Mg4Sn3SiN8 (R3m)

This crystal was derived from MgGeN2 (R3m; itself made from AlN by substitution) by replacing Ge by Sn, then replacing 25% of the Sn by Si in an ordered pattern.

The geometry is from PBE (420 eV cutoff) under symmetry constraints. Single-point runs followed with the hybrid HSE06. Values from the machine-learned potential PET-OMAD-S follow a separate relaxation.

Computing times, on virtual CPUs of a shared Intel Xeon (Granite Rapids) server
Method | k-points | One run
PBE | 5×5×5 | 2.1 min on 1 CPU
r2SCAN | 5×5×5 | 2 min on 1 CPU
HSE06 | 3×3×3 | 3.8 min on 2 CPUs
PET-OMAD-S | n/a | under 1 s on 1 CPU
One run is the wall time to compute the 16-atom cell from scratch, at fixed geometry with those k-points, plus any analysis of its bands, orbitals and charges, which differs between methods.

The crystal is trigonal (R3m). Its primitive cell in extended XYZ format, in Å:
16
Lattice="6.7069 0 0 -3.3535 -5.8084 0 -3.3535 1.9361 -5.5724" pbc="T T T"
N 1.849 -4.94 -0.671
N 3.353 -1.936 -0.724
N -1.849 -4.94 -0.671
N 0 -1.737 -0.671
N 0 -3.872 -3.783
N 1.682 -0.971 -3.457
N -3.353 -3.866 -3.457
N -1.682 -0.971 -3.457
Mg 1.689 0.975 -2.871
Mg 0 -1.95 -2.871
Mg -1.689 0.975 -2.871
Mg -3.353 -1.936 -2.828
Si 0 -3.872 -5.484
Sn 1.675 -0.967 -5.445
Sn -3.353 -3.874 -5.445
Sn -1.675 -0.967 -5.445

Property | Method and value
Band gap (eV) | PBE gives 0.00, HSE06 gives 0.91
Formation energy (eV/atom) | PBE gives −0.334, PET-OMAD-S gives −0.479
Volume per atom (Å³) | PBE gives 13.57, PET-OMAD-S gives 13.21
Bulk modulus (GPa) | PBE gives 120, PET-OMAD-S gives 128

It has no band gap in PBE.

At 0 K, PBE finds no imaginary vibration at the zone centre. Its PBE energy of mixing from MgSnN2 and MgSiN2 in the R3m structure is +14 meV/atom.